Computed properties of Cd5S2Se2Te (I-4m2)

This crystal was built from Zn5S2Se2Te (I-4m2; itself made from Zn5Se4Te by substitution) by replacing Zn by Cd.

Structure relaxed by PBE in the program VASP. Also run on that structure: mBJ (VASP). Relaxed separately: the machine-learned potential PET-OMAD-S+D3(BJ).

Computing times, on virtual CPUs of a shared server
Method | k-points | One run
PBE (VASP) | 5×5×5 | 3.7 min on 1 CPU
mBJ (VASP) | 5×5×5 | 2.9 min on 2 CPUs
PET-OMAD-S+D3(BJ) | n/a | under 1 s on 1 CPU
One run is the wall time to compute the 10-atom cell from scratch, at fixed geometry with those k-points, plus any analysis of its bands, orbitals and charges, which differs between methods.

Spin-orbit coupling is left out of the properties listed below, though the crystal holds Te. The formation energy's elemental references include the S8 molecule.

data_Cd5S2Se2Te
_symmetry_space_group_name_H-M 'I-4m2'
_symmetry_Int_Tables_number 119
_cell_length_a 4.385
_cell_length_b 4.385
_cell_length_c 30.624
_cell_angle_alpha 90
_cell_angle_beta 90
_cell_angle_gamma 90
loop_
_atom_site_label
_atom_site_fract_x
_atom_site_fract_y
_atom_site_fract_z
S1 0.5 0 0.0452
Cd1 0 0 0.192
Cd2 0 0 0.4093
Cd3 0 0 0
Se1 0 0.5 0.1412
Te1 0.5 0 0.25

Property | Method and value
Band gap (eV) | PBE gives 0.42, mBJ gives 1.67
Formation energy (eV/atom) | PBE gives −0.577, PET-OMAD-S+D3(BJ) gives −0.499
Volume per atom (Å³) | PBE gives 29.44, PET-OMAD-S+D3(BJ) gives 26.95
Bulk modulus (GPa) | PET-OMAD-S+D3(BJ) gives 57
Harmonic-mean electron mass (m_e) | PBE gives 0.062, mBJ gives 0.187

In PBE the gap is direct; the valence edge is mainly Te p and Se p.

At 0 K, PET-OMAD-S+D3(BJ) finds no imaginary vibration in a supercell of 40 atoms.